Relaxed structures: GaAlAsSb

Biaxial strain was applied to GaAlAsSb in the (0001) plane. Positive strain is tensile. Indices refer to the conventional cell of the ordered crystal (R3m). The atoms and the rest of the lattice relaxed, so that the only stress is the imposed one.

GaAlAsSb (R3m), relaxed in LAK (VASP):
{"group": "R3m", "cell": {"a": 4.264, "c": 20.849}, "sites": [["Al", "3a", 0, 0, 0.51], ["As", "3a", 0, 0, 0.6291], ["Ga", "3a", 0, 0, 0.9998], ["Sb", "3a", 0, 0, 0.1297]]}

GaAlAsSb (R3m), relaxed in optB88-vdW (SIESTA):
{"group": "R3m", "cell": {"a": 4.274, "c": 20.869}, "sites": [["Al", "3a", 0, 0, 0.4906], ["As", "3a", 0, 0, 0.3707], ["Ga", "3a", 0, 0, 0.9997], ["Sb", "3a", 0, 0, 0.8704]]}

GaAlAsSb (R3m), -1% biaxial strain in the (0001) plane, relaxed in r2SCAN (VASP):
{"group": "R3m", "cell": {"a": 4.155, "c": 20.653}, "sites": [["Al", "3a", 0, 0, 0.5104], ["As", "3a", 0, 0, 0.6294], ["Ga", "3a", 0, 0, 0.0003], ["Sb", "3a", 0, 0, 0.1285]]}

GaAlAsSb (R3m), -1% biaxial strain in the (0001) plane, relaxed in PBEsol (Quantum ESPRESSO):
{"group": "R3m", "cell": {"a": 4.141, "c": 20.603}, "sites": [["Al", "3a", 0, 0, 0.5103], ["As", "3a", 0, 0, 0.6296], ["Ga", "3a", 0, 0, 0.0003], ["Sb", "3a", 0, 0, 0.1284]]}

GaAlAsSb (R3m), -1% biaxial strain in the (0001) plane, relaxed in LAK (VASP):
{"group": "R3m", "cell": {"a": 4.221, "c": 20.942}, "sites": [["Al", "3a", 0, 0, 0.5103], ["As", "3a", 0, 0, 0.6289], ["Ga", "3a", 0, 0, 0.0002], ["Sb", "3a", 0, 0, 0.1292]]}

GaAlAsSb (R3m), -1% biaxial strain in the (0001) plane, relaxed in optB88-vdW (SIESTA):
{"group": "R3m", "cell": {"a": 4.231, "c": 20.968}, "sites": [["Al", "3a", 0, 0, 0.4901], ["As", "3a", 0, 0, 0.3709], ["Ga", "3a", 0, 0, 0.9995], ["Sb", "3a", 0, 0, 0.871]]}

GaAlAsSb (R3m), -2% biaxial strain in the (0001) plane, relaxed in r2SCAN (VASP):
{"group": "R3m", "cell": {"a": 4.113, "c": 20.754}, "sites": [["Al", "3a", 0, 0, 0.4891], ["As", "3a", 0, 0, 0.3708], ["Ga", "3a", 0, 0, 0.9994], ["Sb", "3a", 0, 0, 0.872]]}

GaAlAsSb (R3m), -2% biaxial strain in the (0001) plane, relaxed in PBEsol (Quantum ESPRESSO):
{"group": "R3m", "cell": {"a": 4.099, "c": 20.714}, "sites": [["Al", "3a", 0, 0, 0.5108], ["As", "3a", 0, 0, 0.6294], ["Ga", "3a", 0, 0, 0.0006], ["Sb", "3a", 0, 0, 0.1278]]}

GaAlAsSb (R3m), -2% biaxial strain in the (0001) plane, relaxed in LAK (VASP):
{"group": "R3m", "cell": {"a": 4.178, "c": 21.049}, "sites": [["Al", "3a", 0, 0, 0.4894], ["As", "3a", 0, 0, 0.3714], ["Ga", "3a", 0, 0, 0.9993], ["Sb", "3a", 0, 0, 0.8713]]}

GaAlAsSb (R3m), -2% biaxial strain in the (0001) plane, relaxed in optB88-vdW (SIESTA):
{"group": "R3m", "cell": {"a": 4.188, "c": 21.073}, "sites": [["Al", "3a", 0, 0, 0.5103], ["As", "3a", 0, 0, 0.6289], ["Ga", "3a", 0, 0, 0.0008], ["Sb", "3a", 0, 0, 0.1285]]}

GaAlAsSb (R3m), -3% biaxial strain in the (0001) plane, relaxed in r2SCAN (VASP):
{"group": "R3m", "cell": {"a": 4.071, "c": 20.856}, "sites": [["Al", "3a", 0, 0, 0.4887], ["As", "3a", 0, 0, 0.371], ["Ga", "3a", 0, 0, 0.9992], ["Sb", "3a", 0, 0, 0.8725]]}

GaAlAsSb (R3m), -3% biaxial strain in the (0001) plane, relaxed in PBEsol (Quantum ESPRESSO):
{"group": "R3m", "cell": {"a": 4.057, "c": 20.828}, "sites": [["Al", "3a", 0, 0, 0.5113], ["As", "3a", 0, 0, 0.6291], ["Ga", "3a", 0, 0, 0.0009], ["Sb", "3a", 0, 0, 0.1273]]}

GaAlAsSb (R3m), -3% biaxial strain in the (0001) plane, relaxed in LAK (VASP):
{"group": "R3m", "cell": {"a": 4.135, "c": 21.137}, "sites": [["Al", "3a", 0, 0, 0.5111], ["As", "3a", 0, 0, 0.6285], ["Ga", "3a", 0, 0, 0.0008], ["Sb", "3a", 0, 0, 0.1282]]}

GaAlAsSb (R3m), -3% biaxial strain in the (0001) plane, relaxed in optB88-vdW (SIESTA):
{"group": "R3m", "cell": {"a": 4.146, "c": 21.182}, "sites": [["Al", "3a", 0, 0, 0.5108], ["As", "3a", 0, 0, 0.6287], ["Ga", "3a", 0, 0, 0.0011], ["Sb", "3a", 0, 0, 0.128]]}

GaAlAsSb (R3m), -3% biaxial strain in the (0001) plane, other dimensions held, relaxed in r2SCAN (VASP):
{"group": "R3m", "cell": {"a": 4.071, "c": 20.554}, "sites": [["Al", "3a", 0, 0, 0.489], ["As", "3a", 0, 0, 0.3707], ["Ga", "3a", 0, 0, 0.9995], ["Sb", "3a", 0, 0, 0.8723]]}

GaAlAsSb (R3m), -3% biaxial strain in the (0001) plane, other dimensions held, relaxed in PBEsol (Quantum ESPRESSO):
{"group": "R3m", "cell": {"a": 4.057, "c": 20.494}, "sites": [["Al", "3a", 0, 0, 0.511], ["As", "3a", 0, 0, 0.6296], ["Ga", "3a", 0, 0, 0.0005], ["Sb", "3a", 0, 0, 0.1276]]}

GaAlAsSb (R3m), -3% biaxial strain in the (0001) plane, other dimensions held, relaxed in LAK (VASP):
{"group": "R3m", "cell": {"a": 4.135, "c": 20.849}, "sites": [["Al", "3a", 0, 0, 0.511], ["As", "3a", 0, 0, 0.6289], ["Ga", "3a", 0, 0, 0.0002], ["Sb", "3a", 0, 0, 0.1285]]}

GaAlAsSb (R3m), -3% biaxial strain in the (0001) plane, other dimensions held, relaxed in optB88-vdW (SIESTA):
{"group": "R3m", "cell": {"a": 4.146, "c": 20.872}, "sites": [["Al", "3a", 0, 0, 0.5105], ["As", "3a", 0, 0, 0.629], ["Ga", "3a", 0, 0, 0.0008], ["Sb", "3a", 0, 0, 0.1283]]}
